Crystal record: Be4Hg2Zn2Te5Se3 (Cm)

Be4Hg2Zn2Te5Se3 was derived from Be2HgZnTe4 (P3m1; itself made from ZnTe by substitution) by replacing 37.5% of the Te by Se in an ordered pattern.

r2SCAN: meta-GGA DFT (VASP), gave the structure
HSE06: hybrid DFT (VASP), at the r2SCAN geometry
PBEsol: plane-wave DFT (VASP), relaxed for itself

Computing times, on virtual CPUs of a shared AMD EPYC server
Method | k-points | One run
r2SCAN (VASP) | 6×6×6 | 5.4 min on 16 CPUs
PBEsol (VASP) | 6×6×6 | 4.1 min on 8 CPUs
HSE06 (VASP) | 3×3×3 | 11 min on 16 CPUs
One run is the wall time to compute the 16-atom cell from scratch, at fixed geometry with those k-points, plus any analysis of its bands, orbitals and charges, which differs between methods.

Spin-orbit coupling is left out of the properties listed below, though the crystal holds Hg and Te.

Property | r2SCAN | HSE06 | PBEsol
Band gap (eV) | 0.94 | 1.41 | 0.54
Formation energy (eV/atom) | −0.441 | n/a | −0.328
Volume per atom (Å³) | 24.95 | n/a | 24.37
Harmonic-mean electron mass (m_e) | 0.140 | n/a | 0.102

In r2SCAN the gap is direct in this ordered cell; the valence edge is mainly Te p and Se p.

At 0 K, the machine-learned potential MACE-MPA-0+D3(BJ) finds a vibration that is very soft or unstable. Its r2SCAN energy of mixing from Be2HgZnTe4 and Be2HgZnSe4 in the P3m1 structure is +18 meV/atom.

Monoclinic, Cm (No. 8), with a = 28.392 Å, b = 4.102 Å, c = 7.076 Å, β = 104.3°
Be 2a (0.6303, 0, 0.953), 2a (0.1308, 0, 0.477), 2a (0.2482, 0, 0.915), 2a (0.7513, 0, 0.416)
Zn 2a (0.8721, 0, 0.219), 2a (0.3637, 0, 0.679)
Se 2a (0.1081, 0, 0.773), 2a (0.8329, 0, 0.495), 2a (0.9600, 0, 0.307)
Te 2a (0.6024, 0, 0.272), 2a (0.7193, 0, 0.052), 2a (0.2207, 0, 0.553), 2a (0.3364, 0, 0.004), 2a (0.4592, 0, 0.783)
Hg 2a (0.0133, 0, 0.679), 2a (0.5012, 0, 0.177)